Tetragonal Na2TlNbO4 from first principles

The starting structure is a calculated one from the Alexandria database (agm004764843).

The geometry is from PBEsol (GPAW, 800 eV cutoff) under symmetry constraints. Single-point runs followed with the hybrid HSE06 (VASP) and r2SCAN (VASP). Values from the machine-learned potential MACE-MPA-0 follow a separate relaxation.

Computing times, on virtual CPUs of a shared Intel Xeon server
Method | k-points | One run
PBEsol (GPAW) | 6×6×6 | 2.8 min on 2 CPUs
r2SCAN (VASP) | 6×6×6 | not given
HSE06 (VASP) | 3×3×3 | not given
MACE-MPA-0 | n/a | under 1 s on 1 CPU
One run is the wall time to compute the 8-atom cell from scratch, at fixed geometry with those k-points, plus any analysis of its bands, orbitals and charges, which differs between methods.

Spin-orbit coupling is left out of the properties listed below, though the crystal holds Tl.

data_Na2TlNbO4
_symmetry_space_group_name_H-M 'I-42m'
_symmetry_Int_Tables_number 121
_cell_length_a 5.879
_cell_length_b 5.879
_cell_length_c 7.536
_cell_angle_alpha 90
_cell_angle_beta 90
_cell_angle_gamma 90
loop_
_atom_site_label
_atom_site_fract_x
_atom_site_fract_y
_atom_site_fract_z
O1 0.1827 0.1827 0.361
Na1 0 0.5 0.25
Nb1 0 0 0.5
Tl1 0 0 0

Na has 4 O at 2.31 Å; Nb has 4 O at 1.85 Å; Tl has 8 O at 2.84 to 3.12 Å.

At 0 K, PBEsol finds it unstable, with imaginary vibration at the zone centre (down to 38i cm⁻¹).

Property | Method and value
Band gap (eV) | PBEsol gives 3.36, HSE06 gives 4.58, r2SCAN gives 3.87
Formation energy (eV/atom) | PBEsol gives −1.995, MACE-MPA-0 gives −2.064
Volume per atom (Å³) | PBEsol gives 16.28, MACE-MPA-0 gives 17.99
Bulk modulus (GPa) | MACE-MPA-0 gives 27
Harmonic-mean electron mass (m_e) | PBEsol gives 0.643, r2SCAN gives 0.650
Harmonic-mean hole mass (m_e) | PBEsol gives 1.96, r2SCAN gives 1.91
Highest TO phonon at Γ (cm⁻¹) | PBEsol gives 779, MACE-MPA-0 gives 748

In PBEsol the gap is indirect; the valence edge is mainly O p and Tl s.